Relaxed structures: La2CrIr3P4

One point defect at a time was put into La2CrIr3P4: Cr-on-P antisite (site 1 of 3); La vacancy. The perfect cell has 30 atoms. Its lattice was held, and the atoms relaxed.

A neutral Cr-on-P antisite (site 1 of 3) in La2CrIr3P4 (P-4m2), 30-atom cell, spin-polarized, not the ground state, relaxed in r2SCAN:
{"group": "C222", "cell": {"a": 5.959, "b": 17.877, "c": 9.707}, "sites": [["Cr", "2a", 0, 0, 0], ["Cr", "2c", 0, 0.5, 0.5], ["Cr", "4g", 0, 0.3323, 0], ["Ir", "2b", 0, 0.5, 0], ["Ir", "4g", 0, 0.1675, 0], ["Ir", "4k", 0.25, 0.25, 0.6052], ["Ir", "8l", 0.2426, 0.0836, 0.3803], ["La", "4k", 0.25, 0.25, 0.2617], ["La", "8l", 0.248, 0.085, 0.7431], ["P", "2d", 0, 0, 0.5], ["P", "4h", 0, 0.1669, 0.5], ["P", "4h", 0, 0.3397, 0.5], ["P", "4k", 0.25, 0.25, 0.8617], ["P", "8l", 0.2493, 0.0838, 0.1333]]}

A neutral Cr-on-P antisite (site 1 of 3) in La2CrIr3P4 (P-4m2), 30-atom cell, spin-polarized, not the ground state, relaxed in PBEsol:
{"group": "C222", "cell": {"a": 5.891, "b": 17.672, "c": 9.597}, "sites": [["Cr", "2a", 0, 0, 0], ["Cr", "2c", 0, 0.5, 0.5], ["Cr", "4g", 0, 0.3325, 0], ["Ir", "2b", 0, 0.5, 0], ["Ir", "4g", 0, 0.1678, 0], ["Ir", "4k", 0.25, 0.25, 0.608], ["Ir", "8l", 0.246, 0.0828, 0.3796], ["La", "4k", 0.25, 0.25, 0.2605], ["La", "8l", 0.2483, 0.0846, 0.7447], ["P", "2d", 0, 0, 0.5], ["P", "4h", 0, 0.1659, 0.5], ["P", "4h", 0, 0.3388, 0.5], ["P", "4k", 0.25, 0.25, 0.8662], ["P", "8l", 0.2491, 0.0836, 0.1293]]}

A neutral La vacancy in La2CrIr3P4 (P-4m2), 30-atom cell, spin-polarized, not the ground state, relaxed in r2SCAN:
29
Lattice="-4.2136 4.2136 0 -4.2136 -8.4271 0 0 0 9.7069" pbc="T T T"
Cr -4.214 0 0.002
Cr -4.226 -8.358 0.081
Cr -4.201 -4.282 0.081
P -6.32 -4.214 1.298
P -6.284 -0.005 1.317
P -2.143 0.005 1.317
La -4.232 -2.127 2.544
La -4.195 2.127 2.544
Ir -6.32 -4.214 3.764
Ir -2.112 -4.224 3.786
Ir -2.102 0.01 3.786
P -4.204 -8.39 4.818
P -6.282 -6.311 4.824
P -4.223 -4.25 4.818
P -6.358 -2.116 4.824
P -2.107 -2.107 4.844
P -4.214 0 4.848
Ir -4.222 -2.122 5.9
Ir -4.205 2.122 5.9
Ir -4.214 -6.32 5.954
La -6.32 -4.214 7.175
La -6.311 0.003 7.168
La -2.116 -0.003 7.168
P -4.214 -6.32 8.401
P -4.224 -2.118 8.415
P -4.203 2.118 8.415
Ir -6.31 -2.113 9.696
Ir -2.107 -2.107 9.706
Ir -2.117 2.113 9.696

A neutral La vacancy in La2CrIr3P4 (P-4m2), 30-atom cell, spin-polarized, not the ground state, relaxed in PBEsol:
29
Lattice="-4.1652 4.1652 0 -4.1652 -8.3305 0 0 0 9.5974" pbc="T T T"
Ir -2.083 -2.083 0
Cr -4.178 -8.277 0.067
Cr -4.153 -4.219 0.067
P -6.248 -4.165 1.237
P -6.213 -0.005 1.254
P -2.117 0.005 1.254
La -4.176 -2.095 2.504
La -4.155 2.095 2.504
Ir -6.248 -4.165 3.682
Ir -2.096 -4.178 3.713
Ir -2.069 0.012 3.713
P -4.149 -8.297 4.774
P -6.212 -6.235 4.769
P -4.181 -4.198 4.774
P -6.284 -2.096 4.769
P -2.083 -2.083 4.792
P -4.165 0 4.792
Ir -4.165 -6.248 5.92
Ir -4.177 -2.095 5.861
Ir -4.154 2.095 5.861
La -6.248 -4.165 7.11
La -6.242 0.004 7.101
La -2.088 -0.004 7.101
P -4.165 -6.248 8.359
P -4.175 -2.091 8.36
P -4.156 2.091 8.36
Ir -6.246 -2.085 9.593
Cr -4.165 0 9.596
Ir -2.085 2.085 9.593
